Relaxed structures: AuLi5Cl6

A uniaxial stress strained AuLi5Cl6 along [0001]. Positive strain is tensile. The atoms and the rest of the lattice relaxed, so that the only stress is the imposed one.

AuLi5Cl6 (R3), -1.2% uniaxial strain along [0001], relaxed in PBE (VASP):
{"group": "R3", "cell": {"a": 6.871, "c": 19.216}, "sites": [["Au", "3a", 0, 0, 0.3791], ["Cl", "3a", 0, 0, 0.1676], ["Cl", "3a", 0, 0, 0.5108], ["Cl", "3a", 0, 0, 0.831], ["Cl", "9b", 0.0227, 0.3367, 0.6641], ["Li", "3a", 0, 0, 0.0431], ["Li", "3a", 0, 0, 0.7062], ["Li", "9b", 0.0022, 0.3415, 0.54]]}

AuLi5Cl6 (R3), +1.2% uniaxial strain along [0001], relaxed in PBE (VASP):
{"group": "R3", "cell": {"a": 6.806, "c": 19.683}, "sites": [["Au", "3a", 0, 0, 0.6123], ["Cl", "3a", 0, 0, 0.1711], ["Cl", "3a", 0, 0, 0.4876], ["Cl", "3a", 0, 0, 0.8351], ["Cl", "9b", 0.0036, 0.3507, 0.6711], ["Li", "3a", 0, 0, 0.2947], ["Li", "3a", 0, 0, 0.9582], ["Li", "9b", 0.0124, 0.335, 0.7925]]}

AuLi5Cl6 (R3), +2.4% uniaxial strain along [0001], relaxed in PBE (VASP):
{"group": "R3", "cell": {"a": 6.778, "c": 19.916}, "sites": [["Au", "3a", 0, 0, 0.6103], ["Cl", "3a", 0, 0, 0.1716], ["Cl", "3a", 0, 0, 0.4877], ["Cl", "3a", 0, 0, 0.836], ["Cl", "9b", 0.0034, 0.349, 0.6717], ["Li", "3a", 0, 0, 0.2947], ["Li", "3a", 0, 0, 0.9584], ["Li", "9b", 0.0136, 0.3347, 0.792]]}

AuLi5Cl6 (R3), +2.4% uniaxial strain along [0001], other dimensions held, relaxed in PBE (VASP):
{"group": "R3", "cell": {"a": 6.837, "c": 19.916}, "sites": [["Au", "3a", 0, 0, 0.3883], ["Cl", "3a", 0, 0, 0.1646], ["Cl", "3a", 0, 0, 0.5116], ["Cl", "3a", 0, 0, 0.829], ["Cl", "9b", 0.0161, 0.3365, 0.6621], ["Li", "3a", 0, 0, 0.0415], ["Li", "3a", 0, 0, 0.7054], ["Li", "9b", 0.0013, 0.3459, 0.5411]]}
